Relaxed structures: Cd3SSe2

In Cd3SSe2, every Cd atom was replaced by Mg, Zn or Hg. Each began in the structure of Cd3SSe2, and the atoms and the lattice relaxed within its symmetry.

Mg3SSe2 (P-3m1), relaxed in PBEsol (VASP):
{"group": "P-3m1", "cell": {"a": 3.789, "c": 9.284}, "sites": [["Mg", "1b", 0, 0, 0.5], ["Mg", "2d", "1/3", "2/3", 0.1579], ["S", "1a", 0, 0, 0], ["Se", "2d", "1/3", "2/3", 0.6709]]}

Mg3SSe2 (P-3m1), relaxed in LDA (CP2K):
{"group": "P-3m1", "cell": {"a": 3.785, "c": 9.272}, "sites": [["Mg", "1b", 0, 0, 0.5], ["Mg", "2d", "1/3", "2/3", 0.1585], ["S", "1a", 0, 0, 0], ["Se", "2d", "1/3", "2/3", 0.6709]]}

Zn3SSe2 (P-3m1), unstable to distortion according to a learned potential, relaxed in r2SCAN (VASP):
{"group": "P-3m1", "cell": {"a": 3.695, "c": 9.084}, "sites": [["S", "1a", 0, 0, 0], ["Se", "2d", "1/3", "2/3", 0.6709], ["Zn", "1b", 0, 0, 0.5], ["Zn", "2d", "1/3", "2/3", 0.1574]]}

Zn3SSe2 (P-3m1), unstable to distortion according to a learned potential, relaxed in LDA (CP2K):
{"group": "P-3m1", "cell": {"a": 3.63, "c": 8.968}, "sites": [["S", "1a", 0, 0, 0], ["Se", "2d", "1/3", "2/3", 0.6709], ["Zn", "1b", 0, 0, 0.5], ["Zn", "2d", "1/3", "2/3", 0.1558]]}

Hg3SSe2 (P-3m1), unstable to distortion according to a learned potential, relaxed in PBEsol (VASP):
{"group": "P-3m1", "cell": {"a": 3.962, "c": 9.749}, "sites": [["Hg", "1b", 0, 0, 0.5], ["Hg", "2d", "1/3", "2/3", 0.1578], ["S", "1a", 0, 0, 0], ["Se", "2d", "1/3", "2/3", 0.6706]]}

Hg3SSe2 (P-3m1), unstable to distortion according to a learned potential, relaxed in LDA (CP2K):
{"group": "P-3m1", "cell": {"a": 3.928, "c": 9.642}, "sites": [["Hg", "1b", 0, 0, 0.5], ["Hg", "2d", "1/3", "2/3", 0.158], ["S", "1a", 0, 0, 0], ["Se", "2d", "1/3", "2/3", 0.6706]]}

Hg3SSe2 (P-3m1), held on the lattice of Cd3SSe2, relaxed in r2SCAN (VASP):
{"group": "P-3m1", "cell": {"a": 3.97, "c": 9.725}, "sites": [["Hg", "1b", 0, 0, 0.5], ["Hg", "2d", "1/3", "2/3", 0.1581], ["S", "1a", 0, 0, 0], ["Se", "2d", "1/3", "2/3", 0.6708]]}

Hg3SSe2 (P-3m1), held on the lattice of Cd3SSe2, relaxed in PBEsol (VASP):
{"group": "P-3m1", "cell": {"a": 3.927, "c": 9.649}, "sites": [["Hg", "1b", 0, 0, 0.5], ["Hg", "2d", "1/3", "2/3", 0.1577], ["S", "1a", 0, 0, 0], ["Se", "2d", "1/3", "2/3", 0.6706]]}

Hg3SSe2 (P-3m1), held on the lattice of Cd3SSe2, relaxed in LDA (CP2K):
{"group": "P-3m1", "cell": {"a": 3.903, "c": 9.588}, "sites": [["Hg", "1b", 0, 0, 0.5], ["Hg", "2d", "1/3", "2/3", 0.158], ["S", "1a", 0, 0, 0], ["Se", "2d", "1/3", "2/3", 0.6706]]}
